Relaxed structures from a DFT study of interstitial Si in HfZrO4 (Cmmm)

They can include metastable forms and reference structures, such as a clean host or a free molecule. Learned potentials proposed many of the starting structures, and made any amorphous part.

A periodic cell (Hf12O48SiZr12, charge +1, atomic moments summing to 0.7 μB), relaxed in r2SCAN:
73
Lattice="6.855 -6.8707 0 -6.855 -6.8707 0 0 0 -9.7154" pbc="T T T"
O 1.319 -10.423 -9.707
Hf 0.031 -6.871 -9.707
O -2.06 -6.805 -9.676
O 2.087 -6.821 -9.654
O -1.373 -3.557 -9.706
O 1.311 -3.533 -9.679
Hf 3.392 -3.456 -9.707
O 0.011 -8.377 -8.313
O -0.228 -1.356 -8.277
O -3.469 -8.946 -8.16
Zr -0.038 -10.513 -8.131
O 3.372 -8.948 -8.13
Zr 3.582 -6.866 -8.134
Zr -3.494 -6.815 -8.128
O -3.468 -4.734 -8.063
O -0.022 -12.548 -8.018
O 3.424 -4.732 -8.008
Zr -0.042 -3.391 -8.04
O 0.09 -5.779 -7.814
O 1.266 -10.226 -6.473
Hf 3.361 -10.24 -6.474
O -1.311 -9.85 -6.472
Hf -0.357 -7.731 -6.471
O -2.161 -7.018 -6.473
O 4.802 -6.984 -6.477
O -4.778 -6.78 -6.475
O 2.01 -6.832 -6.472
Si 1.12 -5.392 -6.469
O -1.462 -3.318 -6.482
Hf 3.164 -3.258 -6.467
O 1.206 -2.412 -6.508
Hf 0.092 -0.377 -6.481
O 0.07 -5.788 -5.144
O -0.027 -12.551 -4.934
O -3.47 -4.734 -4.887
O 3.5 -4.729 -4.92
Zr 0 -3.41 -4.943
Zr -0.04 -10.517 -4.815
O -3.493 -8.946 -4.784
O 3.376 -8.947 -4.823
Zr 3.588 -6.857 -4.816
Zr -3.496 -6.812 -4.82
O -0.177 -1.369 -4.686
O 0.013 -8.38 -4.633
O -2.062 -6.814 -3.272
O 2.088 -6.808 -3.301
O -1.36 -3.56 -3.266
O 1.325 -3.548 -3.264
Hf -0.003 -13.734 -3.204
O -1.37 -10.405 -3.213
O 1.322 -10.421 -3.241
O -4.778 -6.858 -3.204
Hf 0.029 -6.876 -3.238
O 4.758 -6.821 -3.169
Hf 3.4 -3.462 -3.232
Hf -3.428 -3.443 -3.235
O -0.018 -12.418 -1.624
Zr -0.009 -10.309 -1.617
O -3.419 -8.987 -1.611
O 3.385 -8.982 -1.618
O 0.034 -8.183 -1.616
Zr -3.37 -6.873 -1.615
Zr 3.327 -6.853 -1.619
O 0.024 -5.586 -1.617
O -3.44 -4.768 -1.62
O 3.358 -4.762 -1.613
Zr -0.024 -3.461 -1.632
O -0.008 -1.353 -1.618
O 4.751 -6.798 -0.066
Hf -0.007 -13.723 -0.039
O -1.377 -10.418 -0.011
O -4.781 -6.863 -0.025
Hf -3.437 -3.447 -0.004

A periodic cell (Hf12O48SiZr12), relaxed in r2SCAN:
73
Lattice="6.855 -6.8707 0 -6.855 -6.8707 0 0 0 -9.7154" pbc="T T T"
O 1.36 -10.431 -9.698
O 4.752 -6.874 -9.692
Hf 6.834 -6.866 -9.68
O -4.774 -6.823 -9.652
O 1.375 -3.593 -9.708
Hf 3.415 -3.471 -9.711
O -0.007 -12.437 -8.085
Zr -0.026 -10.33 -8.099
O -3.401 -9.002 -8.095
O 3.4 -8.998 -8.11
O -0.064 -8.2 -8.094
Zr -3.358 -6.877 -8.09
Zr 3.351 -6.888 -8.095
O -0.034 -5.609 -8.093
O -3.399 -4.789 -8.108
O 3.442 -4.79 -8.089
Zr 0.015 -3.469 -8.073
O -0.02 -1.365 -8.096
O -1.34 -10.436 -6.463
O 1.346 -10.403 -6.517
O -4.786 -6.856 -6.545
Hf -0.053 -6.885 -6.473
O 4.747 -6.873 -6.503
Hf 6.83 -6.884 -6.496
O -1.362 -3.585 -6.48
Hf -3.411 -3.481 -6.492
Hf 3.396 -3.461 -6.47
O -2.11 -6.825 -6.415
O 2.038 -6.827 -6.445
O 1.351 -3.589 -6.45
O -0.005 -8.385 -5.061
O 0.126 -1.386 -5.029
Zr 0.05 -10.529 -4.893
O -3.373 -8.956 -4.899
O 3.471 -8.963 -4.938
Zr -3.608 -6.86 -4.893
Zr 3.462 -6.833 -4.889
O -0.002 -12.565 -4.778
O -3.597 -4.756 -4.835
O 3.442 -4.752 -4.815
Zr -0.06 -3.453 -4.709
O -0.096 -5.805 -4.579
Hf -3.213 -3.288 -3.263
Hf -3.377 -10.241 -3.24
O -1.269 -10.213 -3.244
O 1.337 -9.98 -3.241
Hf 0.255 -7.66 -3.234
O -4.821 -7.007 -3.232
O 2.112 -7.05 -3.239
O -2.024 -6.803 -3.249
O 4.743 -6.795 -3.238
Si -1.141 -5.308 -3.246
O 1.479 -3.225 -3.222
O -1.241 -2.406 -3.185
Hf -0.121 -0.416 -3.229
O -0.127 -5.826 -1.891
O -0.006 -12.562 -1.696
O -3.444 -4.758 -1.691
O 3.444 -4.753 -1.66
Zr 0.025 -3.422 -1.709
Zr 0.047 -10.526 -1.597
O -3.361 -8.959 -1.572
O 3.445 -8.963 -1.555
Zr -3.595 -6.879 -1.581
Zr 3.46 -6.84 -1.589
O -0.01 -8.391 -1.409
O 0.194 -1.364 -1.424
O -1.333 -10.445 -0.016
Hf -0.054 -6.883 0
O -2.109 -6.841 -0.05
O 2.037 -6.822 -0.033
O -1.333 -3.567 -0.022
Hf -3.391 -3.472 -0.009

A periodic cell (Hf12O48SiZr12), relaxed in r2SCAN:
73
Lattice="6.855 -6.8707 0 -6.855 -6.8707 0 0 0 -9.7154" pbc="T T T"
Hf 3.331 -10.395 -9.703
O 4.801 -6.95 -9.711
Hf 3.342 -3.363 -9.681
Hf 0.024 -0.085 -9.683
O -1.416 -10.237 -9.539
O 2.12 -6.669 -9.528
O 0.009 -12.427 -8.104
Zr 0.091 -10.286 -8.092
O 3.333 -9.01 -8.128
O -3.478 -8.943 -8.106
O 0.111 -8.199 -8.137
Zr -3.397 -6.867 -8.112
Zr 3.536 -6.849 -8.067
O -0.039 -5.55 -8.135
O -3.484 -4.759 -8.099
O 3.447 -4.731 -8.088
Zr -0.057 -3.464 -8.102
O 0.022 -1.338 -8.06
Hf 0.05 -13.689 -6.46
Hf -3.428 -10.275 -6.509
Hf 3.393 -10.254 -6.479
O -1.328 -10.194 -6.521
O -4.733 -6.899 -6.467
O -2.051 -6.925 -6.498
Hf 0.043 -6.894 -6.528
O -1.381 -3.429 -6.492
O 1.326 -3.425 -6.51
O 1.328 -10.321 -6.418
O 2.112 -6.918 -6.447
O 4.82 -6.926 -6.408
O 3.656 -4.767 -5.063
O 0.073 -5.486 -4.965
Zr -0.126 -10.227 -4.884
O -0.027 -8.159 -4.875
O -3.449 -4.835 -4.923
Zr 0.002 -3.386 -4.908
O 0.028 -1.309 -4.87
O 0.03 -12.385 -4.817
O -3.485 -9.07 -4.801
O 3.427 -9.075 -4.809
Zr -3.349 -7.011 -4.844
Zr 3.429 -6.879 -4.809
O -1.442 -10.381 -3.301
O -1.973 -6.84 -3.255
Hf 0.268 -6.646 -3.299
O 2.316 -5.799 -3.309
Hf 3.278 -3.752 -3.297
Hf -3.358 -3.689 -3.325
O -1.381 -3.45 -3.265
Hf 0.016 -0.039 -3.253
O 4.774 -6.968 -3.205
O -4.731 -6.865 -3.242
O 1.267 -3.377 -3.239
O 1.299 -10.129 -3.065
Si 1.579 -8.549 -2.377
O -3.443 -9.052 -1.677
O 3.107 -9.017 -1.671
O -0.019 -12.493 -1.609
O 0.012 -8.446 -1.608
Zr -3.33 -6.985 -1.647
Zr 3.322 -6.727 -1.601
O -0.112 -5.503 -1.587
O -3.396 -4.802 -1.614
Zr -0.079 -3.418 -1.61
O 0.019 -1.342 -1.62
Zr -0.46 -10.554 -1.536
O 3.752 -4.691 -1.482
O 1.252 -10.399 -0.092
Hf 0.118 -6.873 -0.056
O -4.737 -6.9 -0.027
O -2.025 -6.945 -0.009
O 1.291 -3.462 -0.02
O -1.433 -3.364 -0.01

A periodic cell (Hf12O48SiZr12, atomic moments summing to 1.3 μB), relaxed in r2SCAN:
73
Lattice="6.855 -6.8707 0 -6.855 -6.8707 0 0 0 -9.7154" pbc="T T T"
O 1.348 -10.397 -9.68
O 4.755 -6.88 -9.684
Hf 6.835 -6.863 -9.679
O -1.351 -3.552 -9.702
Hf -3.416 -3.479 -9.714
O -4.777 -6.837 -9.634
O -0.009 -12.417 -8.096
Zr -0.037 -10.31 -8.094
O -3.395 -9.005 -8.094
O 3.387 -9.003 -8.094
O -0.068 -8.184 -8.095
Zr -3.344 -6.879 -8.095
Zr 3.354 -6.895 -8.096
O -0.037 -5.603 -8.095
O -3.391 -4.79 -8.096
O 3.433 -4.791 -8.095
Zr 0.024 -3.463 -8.094
O -0.015 -1.354 -8.094
O -4.776 -6.832 -6.556
O -1.343 -10.425 -6.458
O 1.349 -10.402 -6.509
Hf -0.05 -6.875 -6.463
O 4.755 -6.877 -6.507
Hf 6.835 -6.861 -6.51
O -1.351 -3.552 -6.484
O 1.354 -3.581 -6.468
Hf -3.415 -3.482 -6.475
Hf 3.411 -3.471 -6.471
O -2.108 -6.834 -6.408
O 2.042 -6.836 -6.441
O -0.019 -8.38 -5.06
O 0.181 -1.36 -5.048
Zr 0.055 -10.514 -4.877
O -3.401 -8.972 -4.885
O 3.493 -8.976 -4.92
Zr -3.618 -6.876 -4.897
Zr 3.47 -6.86 -4.886
O 0.001 -12.554 -4.781
O -3.572 -4.771 -4.808
O 3.45 -4.767 -4.827
Zr -0.039 -3.418 -4.784
O -0.088 -5.813 -4.557
Hf -3.396 -10.275 -3.236
O -1.288 -10.238 -3.236
O 1.314 -9.951 -3.237
Hf 0.278 -7.644 -3.238
O 2.135 -7.054 -3.237
O -4.829 -7.02 -3.238
O -2.041 -6.779 -3.236
O 4.753 -6.798 -3.237
Si -1.164 -5.3 -3.237
O 1.431 -3.372 -3.237
Hf -3.113 -3.337 -3.237
O -1.172 -2.391 -3.239
Hf -0.113 -0.399 -3.238
O -0.085 -5.814 -1.92
O 0.003 -12.555 -1.692
O -3.578 -4.77 -1.665
Zr -0.037 -3.418 -1.69
Zr 0.055 -10.516 -1.598
O -3.402 -8.971 -1.589
O 3.492 -8.976 -1.556
Zr -3.619 -6.874 -1.578
Zr 3.469 -6.858 -1.587
O 3.45 -4.766 -1.646
O -0.019 -8.38 -1.415
O 0.179 -1.359 -1.428
O -2.108 -6.833 -0.068
O -1.342 -10.425 -0.015
Hf -0.05 -6.877 -0.011
O 2.042 -6.835 -0.035
O 1.354 -3.578 -0.004
Hf 3.412 -3.468 -0.003

A periodic cell (Hf12O48SiZr12, charge -1, atomic moments summing to 0.6 μB), relaxed in r2SCAN:
73
Lattice="6.855 -6.8707 0 -6.855 -6.8707 0 0 0 -9.7154" pbc="T T T"
Hf -0.02 -13.72 -9.691
O -1.333 -10.286 -9.693
Hf 3.435 -10.276 -9.702
O -2.13 -6.926 -9.663
O -1.377 -3.455 -9.663
Hf 3.418 -3.437 -9.699
O 4.737 -6.829 -9.582
O -0.016 -12.398 -8.089
Zr 0.014 -10.313 -8.09
O -3.463 -8.978 -8.092
O 3.339 -8.951 -8.093
O 0.032 -8.231 -8.094
Zr -3.47 -6.879 -8.09
Zr 3.236 -6.838 -8.091
O 0.048 -5.601 -8.091
O -3.473 -4.744 -8.091
O 3.383 -4.749 -8.088
Zr -0.002 -3.466 -8.092
O 0.051 -1.335 -8.093
O 4.737 -6.839 -6.603
O -1.335 -10.279 -6.489
O 1.342 -10.329 -6.451
Hf 3.434 -10.276 -6.482
O -2.13 -6.93 -6.519
Hf -0.03 -6.939 -6.456
Hf 6.834 -6.852 -6.492
O -4.806 -6.847 -6.454
O -1.377 -3.454 -6.519
Hf 3.416 -3.433 -6.477
O 2.068 -6.835 -6.371
O 1.349 -3.48 -6.45
O -0.319 -5.62 -4.988
O -0.258 -1.341 -5.028
Zr -0.011 -10.403 -4.85
O -3.436 -8.917 -4.924
O 3.389 -8.934 -4.856
Zr -3.447 -6.782 -4.89
Zr 3.641 -6.826 -4.92
O 3.653 -4.758 -4.922
O -3.44 -4.717 -4.858
O -0.013 -12.495 -4.817
O 0.011 -8.217 -4.797
Zr -0.01 -3.472 -4.809
O -1.341 -10.273 -3.234
O 1.33 -10.344 -3.235
Hf 3.395 -10.232 -3.234
Hf -3.355 -10.012 -3.227
O 4.809 -6.979 -3.232
O -2.157 -6.928 -3.234
O -4.76 -6.819 -3.233
Hf -0.156 -6.829 -3.234
O 2.073 -6.502 -3.237
Si 1.688 -4.812 -3.242
O -1.434 -3.436 -3.234
O 1.068 -2.429 -3.229
Hf 0.095 -0.387 -3.232
O -0.01 -12.496 -1.653
O 0.013 -8.217 -1.668
Zr -0.007 -3.472 -1.661
Zr -0.008 -10.399 -1.621
O 3.389 -8.932 -1.612
Zr -3.444 -6.78 -1.576
O -3.439 -4.716 -1.611
O 3.654 -4.749 -1.552
O -3.435 -8.915 -1.535
Zr 3.639 -6.824 -1.546
O -0.319 -5.616 -1.481
O -0.263 -1.34 -1.434
O 2.068 -6.83 -0.097
O 1.341 -10.33 -0.016
Hf -0.029 -6.934 -0.014
O -4.805 -6.843 -0.013
O 1.349 -3.484 -0.019

A periodic cell (Hf12O48SiZr12, charge -1, atomic moments summing to 0.6 μB), relaxed in r2SCAN:
73
Lattice="6.855 -6.8707 0 -6.855 -6.8707 0 0 0 -9.7154" pbc="T T T"
O 1.39 -10.273 -9.666
O -4.862 -6.752 -9.683
Hf -3.443 -3.463 -9.695
O -1.367 -3.381 -9.706
O 1.329 -3.44 -9.7
O 2.095 -6.762 -9.636
Hf 3.346 -3.776 -9.605
Zr -0.151 -10.24 -8.202
O 3.43 -9.015 -8.079
Zr 3.455 -6.961 -8.056
O -0.052 -5.508 -8.145
O -3.413 -4.801 -8.102
Zr -0.037 -3.325 -8.087
O -0.052 -1.231 -8.129
O -3.721 -8.998 -8
O 0.119 -8.125 -8.011
Zr -3.628 -6.936 -8.033
O 0.146 -12.366 -7.919
O 3.459 -4.826 -7.928
O -2.104 -6.887 -6.554
Hf 3.364 -10.351 -6.476
O 1.326 -10.267 -6.495
O -1.404 -10.199 -6.496
Hf -6.852 -6.869 -6.467
O 4.782 -6.878 -6.475
Hf 0.004 -6.792 -6.506
O -1.377 -3.401 -6.475
Hf -3.461 -10.257 -6.42
O -4.765 -6.879 -6.367
O 2.089 -6.84 -6.45
O 1.293 -3.447 -6.44
O -0.083 -12.391 -4.854
Zr -0.012 -10.264 -4.894
O 3.443 -8.969 -4.875
O -0.088 -8.118 -4.854
Zr 3.453 -6.839 -4.862
O -0.064 -5.489 -4.858
O -3.419 -8.965 -4.813
Zr -3.276 -6.882 -4.845
O -3.392 -4.767 -4.843
O 3.444 -4.73 -4.82
Zr -0.037 -3.4 -4.841
O -0.036 -1.317 -4.848
O -4.79 -6.933 -3.372
O -1.361 -10.267 -3.261
Hf 3.403 -10.265 -3.267
O 1.367 -10.242 -3.333
O 2.082 -6.72 -3.349
Hf -3.406 -10.315 -3.221
O 4.732 -6.877 -3.178
Hf 6.798 -6.867 -3.247
Hf -0.018 -6.785 -3.237
O -1.364 -3.386 -3.204
O 1.34 -3.365 -3.213
O -2.117 -6.86 -3.121
O 0.3 -12.382 -1.799
O 0.499 -8.052 -1.758
Zr 3.267 -6.928 -1.651
Zr -3.755 -6.761 -1.682
O 3.344 -4.794 -1.659
Zr 0.024 -10.205 -1.598
O 3.384 -8.992 -1.616
O -3.374 -8.905 -1.573
O -0.062 -5.5 -1.573
O -3.441 -4.75 -1.627
Zr -0.012 -3.324 -1.591
O -0.019 -1.221 -1.568
Si -1.896 -8.868 -0.41
O -2.149 -7.167 -0.06
Hf -0.162 -13.329 -0.011
O -1.113 -11.318 -0.05
Hf 0.075 -6.908 -0.014
O 4.689 -6.896 -0.033

A periodic cell (Hf12O48SiZr12, charge -2), relaxed in r2SCAN:
73
Lattice="6.855 -6.8707 0 -6.855 -6.8707 0 0 0 -9.7154" pbc="T T T"
O -1.275 -10.331 -9.671
O 4.721 -6.853 -9.669
Hf -0.093 -6.8 -9.713
Hf -3.314 -3.513 -9.713
O -2.182 -6.746 -9.64
O -1.227 -3.561 -9.642
O 0.052 -12.384 -8.096
Zr 0.104 -10.255 -8.096
O -3.4 -9.016 -8.096
O 3.495 -9.021 -8.097
O -0.05 -8.161 -8.098
Zr -3.551 -6.916 -8.096
Zr 3.339 -6.925 -8.095
O 0.069 -5.511 -8.098
O -3.473 -4.803 -8.101
O 3.39 -4.798 -8.097
Zr 0.142 -3.396 -8.098
O -0.01 -1.297 -8.096
O -1.223 -3.568 -6.551
Hf -3.334 -10.367 -6.459
O -1.273 -10.332 -6.519
O 4.715 -6.852 -6.519
O -2.187 -6.754 -6.545
Hf -0.106 -6.797 -6.488
Hf 6.776 -6.815 -6.461
Hf -3.309 -3.516 -6.492
O 1.436 -10.215 -6.442
O 2.009 -6.977 -6.438
O -4.847 -6.892 -6.444
O 1.433 -3.418 -6.441
O 3.964 -9.074 -5.024
O -0.495 -8.111 -5.018
O -0.043 -12.368 -4.875
Zr 0.067 -10.139 -4.853
O -3.39 -9.024 -4.855
Zr 3.379 -7.053 -4.854
Zr -3.474 -6.914 -4.868
O -0.015 -5.527 -4.85
O -3.399 -4.785 -4.854
O 3.487 -4.817 -4.875
Zr 0.053 -3.399 -4.872
O -0.02 -1.288 -4.855
Hf -0.036 -13.632 -3.237
O 1.436 -10.608 -3.233
O -1.293 -10.287 -3.244
Si 1.723 -8.595 -3.217
O -4.813 -6.891 -3.233
Hf -0.158 -6.877 -3.244
O 4.738 -6.898 -3.24
O -2.183 -6.806 -3.247
O 2.008 -6.588 -3.233
Hf 3.481 -3.552 -3.238
O -1.229 -3.509 -3.243
Hf -3.255 -3.441 -3.248
O 1.402 -3.422 -3.237
O -0.054 -12.366 -1.599
Zr 0.053 -10.143 -1.621
O -3.385 -9.024 -1.624
Zr 3.394 -7.041 -1.619
Zr -3.447 -6.912 -1.604
O -0.02 -5.525 -1.631
O -3.385 -4.788 -1.63
O 3.494 -4.816 -1.601
Zr 0.043 -3.4 -1.607
O -0.024 -1.288 -1.623
O 3.95 -9.078 -1.469
O -0.517 -8.106 -1.462
Hf -3.337 -10.362 -0.016
O 1.433 -10.212 -0.04
O 2.013 -6.968 -0.04
O -4.84 -6.894 -0.04
Hf 6.784 -6.818 -0.016
O 1.432 -3.418 -0.042

A periodic cell (Hf12O48SiZr12, charge -4), relaxed in r2SCAN:
73
Lattice="6.855 -6.8707 0 -6.855 -6.8707 0 0 0 -9.7154" pbc="T T T"
Si -1.706 -12.023 -9.694
O 1.409 -10.21 -9.695
Hf -3.38 -10.134 -9.698
Hf 3.537 -9.869 -9.696
O -1.125 -9.311 -9.695
O 4.565 -7.862 -9.697
Hf -0.096 -7.304 -9.696
O -4.771 -6.981 -9.695
O 2.031 -6.962 -9.698
O -2.113 -6.809 -9.697
O -1.301 -3.492 -9.694
O 1.356 -3.318 -9.698
Hf -0.034 -0.169 -9.694
Zr -0.034 -10.411 -8.138
Zr 3.473 -6.761 -8.14
Zr -3.486 -6.734 -8.078
O 0.006 -5.635 -8.126
O -3.421 -4.667 -8.127
Zr 0.077 -3.569 -8.078
O 0.454 -12.504 -7.958
O -3.414 -8.916 -8.031
O 2.976 -4.667 -7.958
O 0.002 -1.385 -8.029
O 3.269 -8.917 -7.882
O 0.173 -8.253 -7.883
O -1.397 -10.383 -6.499
Hf 3.36 -10.327 -6.466
Hf -6.783 -6.886 -6.46
O -2.034 -6.821 -6.522
Hf 0.082 -6.845 -6.465
O 4.837 -6.786 -6.501
O -1.379 -3.483 -6.523
Hf 3.37 -3.416 -6.463
O 1.307 -10.366 -6.388
O -4.687 -6.937 -6.37
O 2.134 -6.805 -6.387
O 1.273 -3.361 -6.367
O 0.001 -12.44 -4.838
Zr -0.065 -10.317 -4.837
O -3.373 -8.961 -4.839
O 3.501 -8.977 -4.838
O -0.058 -8.195 -4.838
Zr -3.265 -6.891 -4.839
Zr 3.507 -6.854 -4.839
O -0.016 -5.521 -4.838
O -3.397 -4.78 -4.838
O 3.44 -4.732 -4.839
Zr -0.15 -3.408 -4.838
O -0.042 -1.339 -4.838
O 1.306 -10.367 -3.288
O -4.687 -6.939 -3.309
O 2.135 -6.805 -3.288
O 1.272 -3.365 -3.307
O -1.396 -10.385 -3.176
Hf 3.358 -10.327 -3.211
Hf -6.784 -6.885 -3.215
O -2.035 -6.818 -3.155
Hf 0.082 -6.845 -3.21
O 4.837 -6.787 -3.177
O -1.38 -3.48 -3.154
Hf 3.369 -3.414 -3.217
O 3.268 -8.919 -1.794
O 0.171 -8.255 -1.795
O 0.461 -12.504 -1.72
O 2.987 -4.666 -1.718
O -3.415 -8.915 -1.648
Zr -3.489 -6.733 -1.599
Zr 0.071 -3.568 -1.597
O 0 -1.384 -1.646
Zr -0.033 -10.411 -1.536
Zr 3.475 -6.761 -1.538
O 0.006 -5.634 -1.548
O -3.42 -4.666 -1.55

A periodic cell (Hf12O48SiZr12, charge -4), relaxed in r2SCAN:
73
Lattice="6.855 -6.8707 0 -6.855 -6.8707 0 0 0 -9.7154" pbc="T T T"
Hf -3.314 -10.239 -9.681
Hf -0.08 -6.882 -9.68
O 4.704 -6.846 -9.682
O -1.246 -3.408 -9.683
O 0.09 -12.403 -8.118
Zr 0.162 -10.249 -8.115
O -4.383 -9.175 -8.12
O 3.498 -8.974 -8.117
Si -1.7 -8.56 -8.115
O 0.988 -7.948 -8.115
Zr -3.558 -6.874 -8.12
Zr 3.007 -6.928 -8.117
O 0.092 -5.474 -8.118
O 3.368 -4.778 -8.117
O -3.485 -4.72 -8.12
Zr 0.453 -3.324 -8.118
O -0.039 -1.278 -8.119
Hf -3.316 -10.242 -6.555
Hf -0.081 -6.884 -6.553
O 4.705 -6.846 -6.554
O -1.245 -3.408 -6.554
O 1.426 -10.28 -6.451
O -4.819 -6.846 -6.453
Hf 6.756 -6.812 -6.503
Hf -3.297 -3.443 -6.503
O -1.264 -10.723 -6.368
O -2.128 -6.393 -6.366
O 2.039 -6.663 -6.296
O 1.421 -3.584 -6.296
Zr 0.019 -10.342 -4.887
O -3.338 -8.907 -4.922
O 3.493 -8.913 -4.931
O -0.056 -8.217 -4.922
Zr -3.413 -6.783 -4.891
Zr 3.486 -6.763 -4.89
Zr -0.026 -3.49 -4.891
O -0.033 -1.339 -4.93
O 0.066 -12.47 -4.809
O -0.032 -5.569 -4.812
O -3.461 -4.654 -4.808
O 3.496 -4.682 -4.816
O -1.315 -10.262 -3.26
Hf -3.411 -10.209 -3.261
O 1.374 -10.239 -3.26
Hf 3.416 -10.154 -3.26
O -4.768 -6.884 -3.26
O -2.079 -6.861 -3.261
Hf 0.017 -6.915 -3.26
O 2.098 -6.908 -3.26
O 4.818 -6.858 -3.261
O -1.358 -3.395 -3.26
O 1.364 -3.344 -3.26
Hf 0.045 -0.099 -3.261
O 0.065 -12.47 -1.712
O -0.036 -5.571 -1.705
O -3.459 -4.653 -1.711
O 3.492 -4.683 -1.707
Zr 0.019 -10.341 -1.631
O -3.337 -8.906 -1.597
O 3.492 -8.913 -1.591
O -0.056 -8.217 -1.598
Zr -3.413 -6.781 -1.634
Zr 3.486 -6.761 -1.63
Zr -0.024 -3.489 -1.631
O -0.033 -1.339 -1.59
O -1.266 -10.728 -0.153
O 2.038 -6.667 -0.224
O -2.132 -6.401 -0.152
O 1.421 -3.59 -0.224
O 1.423 -10.276 -0.068
O -4.82 -6.843 -0.07
Hf 6.756 -6.811 -0.018
Hf -3.297 -3.439 -0.018

A periodic cell (Hf12O48SiZr12), relaxed in r2SCAN:
73
Lattice="6.855 -6.8707 0 -6.855 -6.8707 0 0 0 -9.7154" pbc="T T T"
Hf 3.447 -10.271 -9.681
Hf -3.375 -10.247 -9.712
O 1.347 -10.188 -9.669
Hf -0.023 -6.888 -9.667
O 2.07 -6.916 -9.693
O -1.306 -3.416 -9.681
O 1.398 -3.422 -9.698
O 0.007 -12.418 -8.088
Zr -0.074 -10.279 -8.103
O -3.317 -9.001 -8.065
O 3.495 -8.935 -8.088
O -0.088 -8.191 -8.057
Zr 3.422 -6.857 -8.082
Zr -3.512 -6.841 -8.119
O 0.059 -5.544 -8.057
O 3.503 -4.751 -8.09
O -3.425 -4.723 -8.1
Zr 0.076 -3.454 -8.086
O -0.002 -1.33 -8.131
O -2.096 -6.674 -6.658
O 1.433 -10.228 -6.65
Hf -3.315 -10.382 -6.489
O -4.783 -6.939 -6.482
O 2.047 -6.939 -6.467
Hf -3.324 -3.353 -6.506
O -1.274 -3.449 -6.457
O 1.453 -3.357 -6.465
Hf -0.003 -0.076 -6.507
O -1.234 -10.387 -6.386
Hf -0.092 -6.862 -6.426
O 4.758 -6.894 -6.449
O -3.72 -4.684 -4.996
O 0.039 -12.483 -4.869
Zr 0.463 -10.538 -4.943
O -0.003 -8.431 -4.86
Zr -3.308 -6.716 -4.876
O 0.124 -5.496 -4.891
O 3.418 -4.795 -4.866
Zr 0.095 -3.411 -4.869
O 0 -1.335 -4.856
O -3.094 -9.012 -4.798
O 3.461 -9.043 -4.795
Zr 3.349 -6.975 -4.827
Si -1.571 -8.54 -4.088
O -1.285 -10.12 -3.403
O -4.753 -6.962 -3.273
O 1.459 -10.377 -3.181
O 4.752 -6.857 -3.232
O 1.995 -6.827 -3.222
Hf -0.257 -6.638 -3.18
O -2.297 -5.791 -3.165
Hf -3.262 -3.747 -3.179
Hf 3.373 -3.688 -3.152
O -1.249 -3.37 -3.237
O 1.396 -3.448 -3.212
Hf 0.004 -0.029 -3.226
O -0.007 -12.379 -1.657
O -3.414 -9.072 -1.668
O 3.502 -9.064 -1.674
Zr -3.409 -6.874 -1.67
Zr 0.148 -10.22 -1.596
O 0.053 -8.152 -1.603
Zr 3.365 -7.004 -1.634
Zr 0.017 -3.379 -1.569
O -0.007 -1.301 -1.607
O -0.056 -5.479 -1.511
O 3.467 -4.829 -1.549
O -3.64 -4.761 -1.411
O -1.309 -10.31 -0.062
O -4.797 -6.918 -0.065
Hf -0.028 -13.682 -0.016
O -2.094 -6.911 -0.029
O 4.753 -6.894 -0.01

A periodic cell (Hf12O48SiZr12, charge -2), relaxed in r2SCAN:
73
Lattice="6.855 -6.8707 0 -6.855 -6.8707 0 0 0 -9.7154" pbc="T T T"
O 1.309 -10.296 -9.68
O 2.132 -7.011 -9.652
O -1.373 -3.538 -9.694
O 1.374 -3.51 -9.656
Hf 3.406 -3.467 -9.711
Hf 0.018 -0.034 -9.701
O -4.741 -6.923 -9.589
O 0.014 -12.447 -8.097
Zr -0.045 -10.359 -8.093
O -3.33 -9.013 -8.095
O 3.449 -9.043 -8.097
O -0.073 -8.279 -8.094
Zr -3.251 -6.902 -8.093
Zr 3.485 -6.949 -8.094
O -0.034 -5.656 -8.094
O -3.427 -4.816 -8.098
O 3.469 -4.808 -8.096
Zr 0.002 -3.52 -8.093
O -0.06 -1.379 -8.094
O -4.739 -6.917 -6.597
O 1.31 -10.301 -6.51
Hf 0.031 -6.989 -6.455
O 2.131 -7.011 -6.538
O 4.802 -6.892 -6.452
Hf -3.435 -3.5 -6.482
O -1.375 -3.543 -6.491
O 1.374 -3.51 -6.531
Hf 3.404 -3.467 -6.48
Hf 0.02 -0.032 -6.489
O -1.357 -10.392 -6.443
O -2.07 -6.861 -6.375
O 0.384 -5.685 -5.001
O 0.211 -1.397 -5.04
O -3.398 -8.988 -4.863
O 3.435 -8.973 -4.938
Zr -3.625 -6.854 -4.908
Zr 3.422 -6.847 -4.893
O -3.79 -4.811 -4.944
O 3.428 -4.777 -4.858
O 0.005 -12.547 -4.815
Zr 0.013 -10.446 -4.845
O -0.033 -8.263 -4.802
Zr -0.038 -3.549 -4.811
O -1.341 -10.396 -3.236
Hf -3.422 -10.28 -3.237
O 1.335 -10.296 -3.24
Hf 3.381 -10.092 -3.244
O -4.82 -7.06 -3.239
O 2.148 -6.996 -3.239
O 4.747 -6.88 -3.238
Hf 0.136 -6.847 -3.238
O -2.084 -6.557 -3.235
Si -1.638 -4.813 -3.228
O 1.414 -3.488 -3.237
O -1.087 -2.5 -3.238
Hf -0.11 -0.453 -3.238
O 0.005 -12.547 -1.658
O -0.03 -8.262 -1.671
Zr -0.035 -3.549 -1.659
Zr 0.02 -10.448 -1.629
O -3.4 -8.99 -1.611
Zr -3.631 -6.855 -1.564
Zr 3.419 -6.849 -1.583
O 3.427 -4.779 -1.617
O 3.431 -8.976 -1.544
O 0.386 -5.689 -1.472
O -3.802 -4.817 -1.529
O 0.214 -1.396 -1.438
O -2.072 -6.86 -0.1
O -1.354 -10.39 -0.032
Hf 0.03 -6.99 -0.016
O 4.799 -6.899 -0.025
Hf -3.432 -3.5 0
